Relaxed structures from a DFT study of interstitial Ag in ZnO (P63mc)

They can include metastable forms and reference structures, such as a clean host or a free molecule. Learned potentials proposed many of the starting structures, and made any amorphous part.

A periodic cell (AgO36Zn36, net moment 1 μB), relaxed in DD-RSH-CAM:
73
Lattice="9.7064 0 0 4.8532 8.406 0 0 0 10.4233" pbc="T T T"
Zn 3.283 1.892 0.017
Zn 6.529 1.861 0.007
Zn 4.879 4.72 0.007
Zn 8.115 4.682 0.019
Zn 11.36 4.712 0.004
Zn 9.763 7.477 0.004
Ag 13.858 7.994 0.987
O 3.263 1.88 1.986
O 6.521 1.869 1.999
O 9.697 1.866 1.995
O 4.883 4.707 1.999
O 8.117 4.682 1.985
O 11.356 4.711 1.985
O 6.467 7.46 1.994
O 9.761 7.472 1.984
Zn 1.652 0.95 2.602
Zn 4.882 0.943 2.588
Zn 6.499 3.748 2.585
Zn 3.262 3.75 2.589
Zn 9.738 3.758 2.585
Zn 8.127 6.548 2.585
Zn 11.303 6.522 2.744
Zn 8.065 1.094 2.897
Zn 4.985 6.43 2.899
O 12.975 7.485 2.873
O 1.656 0.952 4.575
O 4.871 0.958 4.565
O 3.269 3.734 4.566
O 9.718 3.743 4.556
O 6.501 3.75 4.562
O 8.103 6.539 4.556
O 11.269 6.503 4.765
O 8.108 1.035 4.851
O 4.954 6.499 4.851
Zn 12.953 7.474 5.083
Zn 3.265 1.882 5.22
Zn 9.804 1.923 5.244
Zn 11.347 4.61 5.195
Zn 8.113 4.681 5.205
Zn 6.57 7.524 5.245
Zn 9.668 7.517 5.195
Zn 6.419 1.929 5.258
Zn 4.883 4.589 5.259
O 3.268 1.883 7.196
O 6.437 1.916 7.215
O 9.793 1.909 7.208
O 4.88 4.611 7.216
O 11.35 4.593 7.163
O 8.109 4.678 7.194
O 6.553 7.522 7.208
O 9.656 7.527 7.162
O 12.94 7.467 7.266
Zn 8.116 1.057 7.593
Zn 4.976 6.495 7.594
Zn 11.194 6.459 7.552
Zn 9.721 3.756 7.843
Zn 8.117 6.535 7.842
Zn 1.671 0.961 7.854
Zn 4.86 0.951 7.859
Zn 3.256 3.728 7.859
Zn 6.506 3.752 7.881
Zn 12.852 7.419 9.302
O 8.122 0.976 9.647
O 4.91 6.542 9.646
O 11.239 6.486 9.608
O 4.894 0.942 9.83
O 1.658 0.954 9.829
O 6.496 3.747 9.848
O 3.266 3.763 9.83
O 9.735 3.772 9.812
O 8.138 6.539 9.811
Zn 9.748 1.934 10.383
Zn 6.553 7.47 10.381
